Relaxed structures: BeSe

Hydrostatic pressure was applied to BeSe. The atoms and the lattice relaxed at each pressure.

BeSe (F-43m), at 4 GPa, relaxed in PBEsol (Quantum ESPRESSO):
{"group": "F-43m", "cell": {"a": 5.052}, "sites": [["Be", "4a", 0, 0, 0], ["Se", "4c", 0.25, 0.25, 0.25]]}

BeSe (F-43m), at 4 GPa, relaxed in LDA (VASP):
{"group": "F-43m", "cell": {"a": 5.019}, "sites": [["Be", "4a", 0, 0, 0], ["Se", "4c", 0.25, 0.25, 0.25]]}

BeSe (F-43m), at 4 GPa, relaxed in r2SCAN (VASP):
{"group": "F-43m", "cell": {"a": 5.088}, "sites": [["Be", "4a", 0, 0, 0], ["Se", "4c", 0.25, 0.25, 0.25]]}

BeSe (F-43m), at 8 GPa, relaxed in PBEsol (Quantum ESPRESSO):
{"group": "F-43m", "cell": {"a": 4.986}, "sites": [["Be", "4a", 0, 0, 0], ["Se", "4c", 0.25, 0.25, 0.25]]}

BeSe (F-43m), at 8 GPa, relaxed in LDA (VASP):
{"group": "F-43m", "cell": {"a": 4.956}, "sites": [["Be", "4a", 0, 0, 0], ["Se", "4c", 0.25, 0.25, 0.25]]}

BeSe (F-43m), at 8 GPa, relaxed in r2SCAN (VASP):
{"group": "F-43m", "cell": {"a": 5.022}, "sites": [["Be", "4a", 0, 0, 0], ["Se", "4c", 0.25, 0.25, 0.25]]}

BeSe (F-43m), at 12 GPa, relaxed in PBEsol (Quantum ESPRESSO):
{"group": "F-43m", "cell": {"a": 4.93}, "sites": [["Be", "4a", 0, 0, 0], ["Se", "4c", 0.25, 0.25, 0.25]]}

BeSe (F-43m), at 12 GPa, relaxed in LDA (VASP):
{"group": "F-43m", "cell": {"a": 4.902}, "sites": [["Be", "4a", 0, 0, 0], ["Se", "4c", 0.25, 0.25, 0.25]]}

BeSe (F-43m), at 12 GPa, relaxed in r2SCAN (VASP):
{"group": "F-43m", "cell": {"a": 4.965}, "sites": [["Be", "4a", 0, 0, 0], ["Se", "4c", 0.25, 0.25, 0.25]]}
